Relaxed structures: MoReSn2S8

In MoReSn2S8, one Sn atom in 6 (site 1 of 2) was replaced by Ge, In or Sb. All runs used one cell of 36 atoms, in which the atoms and the lattice relaxed.

MoReSn2S8 (P1), relaxed in r2SCAN+rVV10:
36
Lattice="-1.2213 -3.3362 6.0764 1.2197 -6.6601 -6.0699 12.2628 1.6685 -0.5619" pbc="T T T"
S 8.747 -4.991 -5.68
S 11.642 -4.991 -5.092
S 2.436 -4.998 -4.589
S 5.416 -4.996 -3.983
Mo 3.766 -6.662 -3.411
Mo 3.766 -3.33 -3.413
Sn 9.798 -4.996 -3.177
S 8.02 -6.663 -2.289
S 8.02 -3.331 -2.291
S 1.793 -6.662 -1.968
S 1.794 -3.33 -1.97
S 11.061 -6.662 -1.632
S 11.061 -3.33 -1.634
S 11.062 0.002 -1.636
S 4.819 -6.66 -1.252
S 4.82 -3.328 -1.255
Sn 3.019 -8.328 -0.421
Sn 3.019 -4.996 -0.423
Sn 3.02 -1.664 -0.425
Re 9.151 -6.662 -0.195
Re 9.151 -3.33 -0.197
Re 9.152 0.002 -0.199
S 7.526 -4.995 0.394
S 7.527 -1.663 0.392
S 10.421 -4.995 0.982
S 10.421 -1.663 0.98
S 1.215 -5.002 1.485
S 1.216 -1.67 1.483
S 4.195 -5 2.091
S 4.196 -1.668 2.089
Mo 2.545 -3.334 2.661
Sn 8.577 -5 2.897
Sn 8.578 -1.668 2.895
S 6.799 -3.335 3.783
S 0.573 -3.334 4.104
S 3.599 -3.332 4.82

MoReSn2S8 (P1), relaxed in rVV10:
36
Lattice="-1.2192 -3.3904 6.2935 1.2237 -6.8002 -6.3031 12.104 1.6925 -0.6113" pbc="T T T"
S 8.602 -5.109 -5.937
S 11.533 -5.108 -5.366
S 2.412 -5.095 -4.704
S 5.422 -5.095 -4.124
Mo 3.778 -6.796 -3.519
Mo 3.776 -3.4 -3.516
Sn 9.714 -5.1 -3.322
S 7.879 -6.8 -2.349
S 7.877 -3.403 -2.345
S 1.731 -6.799 -2.137
S 1.73 -3.403 -2.133
S 10.968 -6.799 -1.67
S 10.967 -3.402 -1.666
S 10.965 -0.005 -1.663
S 4.796 -6.798 -1.365
S 4.795 -3.401 -1.361
Sn 2.913 -8.499 -0.48
Sn 2.912 -5.102 -0.477
Sn 2.91 -1.705 -0.473
Re 9.017 -6.8 -0.259
Re 9.015 -3.403 -0.256
Re 9.014 -0.006 -0.252
S 7.381 -5.103 0.36
S 7.38 -1.706 0.363
S 10.312 -5.102 0.93
S 10.311 -1.705 0.934
S 1.192 -5.089 1.592
S 1.19 -1.692 1.596
S 4.201 -5.089 2.172
S 4.2 -1.692 2.175
Mo 2.555 -3.393 2.781
Sn 8.493 -5.094 2.975
Sn 8.492 -1.697 2.978
S 6.657 -3.396 3.951
S 0.509 -3.396 4.163
S 3.574 -3.395 4.935

Ge substituting for Sn (site 1 of 2) in MoReSn2S8 (P1), 1 in 6, relaxed in r2SCAN+rVV10 (doubtful: the result may have an error that comes from the set-up or the analysis):
36
Lattice="-1.1615 -3.3058 6.078 1.1642 -6.6119 -6.0774 12.205 1.6495 -0.4606" pbc="T T T"
S 11.321 -4.97 -4.864
S 2.368 -4.964 -4.57
S 5.367 -4.956 -4.011
Mo 3.721 -6.61 -3.406
Mo 3.712 -3.306 -3.409
Ge 9.96 -4.967 -2.756
S 8.1 -6.507 -2.316
S 8.09 -3.421 -2.302
S 1.788 -6.609 -1.924
S 1.778 -3.312 -1.929
S 11.057 -6.615 -1.491
S 11.068 -3.319 -1.535
S 10.97 0.014 -1.515
S 4.828 -6.61 -1.27
S 4.818 -3.296 -1.272
Sn 3.027 -8.263 -0.394
Sn 3.057 -4.957 -0.392
Sn 3.012 -1.653 -0.401
Re 9.048 -6.604 -0.126
Re 9.092 -3.336 -0.129
Re 9.008 0.004 -0.137
S 7.4 -8.239 0.289
S 7.442 -1.693 0.43
S 7.437 -4.957 0.468
S 10.337 -1.646 1.041
S 10.341 -4.976 1.099
S 1.218 -4.958 1.499
S 1.206 -1.646 1.504
S 4.21 -4.957 2.082
S 4.205 -1.652 2.076
Mo 2.55 -3.304 2.671
Sn 8.578 -4.972 2.982
Sn 8.605 -1.646 2.967
S 6.783 -3.312 3.806
S 0.6 -3.302 4.141
S 3.636 -3.309 4.814

Ge substituting for Sn (site 1 of 2) in MoReSn2S8 (P1), 1 in 6, relaxed in rVV10:
36
Lattice="-1.1863 -3.3682 6.2853 1.1916 -6.7512 -6.292 12.0611 1.6794 -0.5543" pbc="T T T"
S 8.479 -5.05 -5.996
S 11.32 -5.077 -5.193
S 2.357 -5.065 -4.694
S 5.384 -5.058 -4.149
Mo 3.737 -6.748 -3.519
Mo 3.729 -3.376 -3.519
Ge 9.884 -5.076 -2.979
S 7.942 -6.664 -2.367
S 7.921 -3.467 -2.351
S 1.74 -6.743 -2.092
S 1.729 -3.39 -2.096
S 10.964 -6.744 -1.575
S 10.961 -3.397 -1.608
S 10.89 0.002 -1.593
S 4.82 -6.755 -1.385
S 4.81 -3.361 -1.384
Sn 2.931 -8.438 -0.451
Sn 2.908 -1.692 -0.454
Sn 2.989 -5.064 -0.435
Re 8.938 -6.748 -0.208
Re 8.964 -3.403 -0.212
Re 8.906 0.006 -0.214
S 7.306 -5.068 0.408
S 7.317 -1.717 0.383
S 10.245 -5.075 1.018
S 10.249 -1.688 0.961
S 1.184 -5.057 1.581
S 1.163 -1.673 1.592
S 4.191 -1.685 2.147
S 4.203 -5.05 2.156
Mo 2.532 -3.368 2.769
Sn 8.457 -5.077 3.021
Sn 8.501 -1.673 3.015
S 6.628 -3.368 3.949
S 0.512 -3.368 4.181
S 3.587 -3.377 4.909

In substituting for Sn (site 1 of 2) in MoReSn2S8 (P1), 1 in 6, relaxed in r2SCAN+rVV10:
36
Lattice="-1.1969 -3.328 6.084 1.1957 -6.6615 -6.0867 12.2294 1.6659 -0.5225" pbc="T T T"
S 8.674 -4.997 -5.729
S 11.584 -5.001 -5.095
S 2.409 -4.996 -4.578
S 5.393 -4.995 -3.985
Mo 3.745 -6.66 -3.407
Mo 3.745 -3.33 -3.406
In 9.818 -4.989 -3.148
S 8.008 -6.66 -2.303
S 8.013 -3.315 -2.289
S 1.771 -6.663 -1.961
S 1.772 -3.326 -1.959
S 11.048 -6.675 -1.587
S 11.055 -3.31 -1.575
S 11.035 -0.002 -1.597
S 4.803 -6.658 -1.255
S 4.803 -3.335 -1.253
Sn 3.008 -8.325 -0.412
Sn 2.994 -4.996 -0.417
Sn 3.013 -1.666 -0.409
Re 9.101 -6.669 -0.177
Re 9.106 -3.322 -0.168
Re 9.099 0.003 -0.176
S 7.488 -4.993 0.38
S 7.48 -1.663 0.406
S 10.385 -4.999 0.993
S 10.379 -1.656 1.017
S 1.208 -4.993 1.509
S 1.214 -1.665 1.507
S 4.193 -4.995 2.095
S 4.197 -1.664 2.1
Mo 2.549 -3.33 2.679
Sn 8.609 -5.016 2.959
Sn 8.592 -1.639 2.959
S 6.818 -3.337 3.786
S 0.581 -3.33 4.13
S 3.613 -3.329 4.831

In substituting for Sn (site 1 of 2) in MoReSn2S8 (P1), 1 in 6, relaxed in rVV10:
36
Lattice="-1.1852 -3.382 6.3146 1.1884 -6.784 -6.3245 12.0582 1.6897 -0.5542" pbc="T T T"
S 8.491 -5.091 -5.986
S 11.421 -5.097 -5.328
S 2.373 -5.084 -4.696
S 5.388 -5.082 -4.129
Mo 3.747 -6.78 -3.516
Mo 3.744 -3.391 -3.512
In 9.762 -5.084 -3.254
Sn 9.74 -1.719 -3.224
S 7.877 -6.766 -2.371
S 7.885 -3.392 -2.355
S 1.707 -6.786 -2.126
S 1.703 -3.386 -2.117
S 10.944 -6.798 -1.591
S 10.955 -3.382 -1.582
S 10.924 -0.002 -1.582
S 4.781 -6.778 -1.37
S 4.776 -3.4 -1.365
Sn 2.904 -8.476 -0.46
Sn 2.88 -5.091 -0.467
Sn 2.907 -1.702 -0.451
Re 8.937 -6.785 -0.221
Re 8.945 -3.391 -0.21
Re 8.925 -0.005 -0.215
S 7.318 -5.086 0.352
S 7.307 -1.706 0.378
S 10.249 -5.094 0.968
S 10.237 -1.694 0.994
S 1.181 -5.076 1.626
S 1.187 -1.69 1.625
S 4.197 -5.079 2.186
S 4.202 -1.689 2.192
Mo 2.558 -3.386 2.806
Sn 8.525 -1.669 3.086
S 6.677 -3.397 3.969
S 0.525 -3.389 4.206
S 3.598 -3.388 4.953

Sb substituting for Sn (site 1 of 2) in MoReSn2S8 (P1), 1 in 6, relaxed in r2SCAN+rVV10:
36
Lattice="-1.2324 -3.3207 6.0921 1.2338 -6.655 -6.0988 12.2516 1.6604 -0.5866" pbc="T T T"
S 8.77 -4.989 -5.726
S 11.642 -4.988 -5.156
S 2.439 -4.988 -4.629
S 5.416 -4.987 -4.027
Mo 3.763 -6.652 -3.445
Mo 3.762 -3.327 -3.442
Sb 9.785 -4.986 -3.204
S 8.005 -6.645 -2.314
S 7.997 -3.336 -2.293
S 1.806 -6.649 -1.994
S 1.806 -3.331 -1.985
S 11.061 -6.642 -1.664
S 11.061 -0.002 -1.658
S 11.056 -3.338 -1.641
S 4.826 -6.657 -1.286
S 4.828 -3.326 -1.284
Sn 3.027 -8.318 -0.44
Sn 3.042 -4.992 -0.43
Sn 3.03 -1.666 -0.432
Re 9.15 -6.639 -0.231
Re 9.143 -3.35 -0.214
Re 9.149 0.007 -0.224
S 7.51 -4.997 0.416
S 7.524 -1.668 0.38
S 10.409 -4.995 1.001
S 10.412 -1.67 0.96
S 1.211 -4.984 1.465
S 1.208 -1.659 1.469
S 4.187 -4.983 2.075
S 4.185 -1.659 2.074
Mo 2.53 -3.322 2.654
Sn 8.555 -4.978 2.889
Sn 8.562 -1.672 2.867
S 6.775 -3.321 3.783
S 0.566 -3.325 4.104
S 3.588 -3.323 4.812

Sb substituting for Sn (site 1 of 2) in MoReSn2S8 (P1), 1 in 6, relaxed in rVV10:
36
Lattice="-1.2363 -3.3878 6.3051 1.2396 -6.7918 -6.313 12.1058 1.6919 -0.6455" pbc="T T T"
S 8.637 -5.088 -5.981
S 11.551 -5.087 -5.429
S 2.414 -5.087 -4.731
S 5.421 -5.088 -4.162
Mo 3.771 -6.788 -3.543
Mo 3.771 -3.395 -3.537
Sb 9.704 -5.093 -3.344
S 7.87 -6.774 -2.371
S 7.864 -3.414 -2.357
S 1.745 -6.785 -2.152
S 1.747 -3.399 -2.139
S 10.976 -6.771 -1.705
S 10.973 -3.42 -1.687
S 10.972 -0.006 -1.684
S 4.807 -6.792 -1.393
S 4.811 -3.395 -1.389
Sn 2.926 -8.488 -0.485
Sn 2.946 -5.094 -0.473
Sn 2.935 -1.701 -0.474
Re 9.025 -6.76 -0.283
Re 9.016 -3.432 -0.268
Re 9.023 -0.003 -0.275
S 7.386 -1.715 0.342
S 7.37 -5.097 0.39
S 10.312 -1.718 0.907
S 10.312 -5.096 0.959
S 1.183 -5.084 1.577
S 1.178 -1.691 1.581
S 4.188 -5.082 2.157
S 4.186 -1.692 2.157
Mo 2.533 -3.389 2.772
Sn 8.475 -1.708 2.944
Sn 8.473 -5.082 2.972
S 6.636 -3.394 3.952
S 0.5 -3.394 4.165
S 3.564 -3.388 4.922
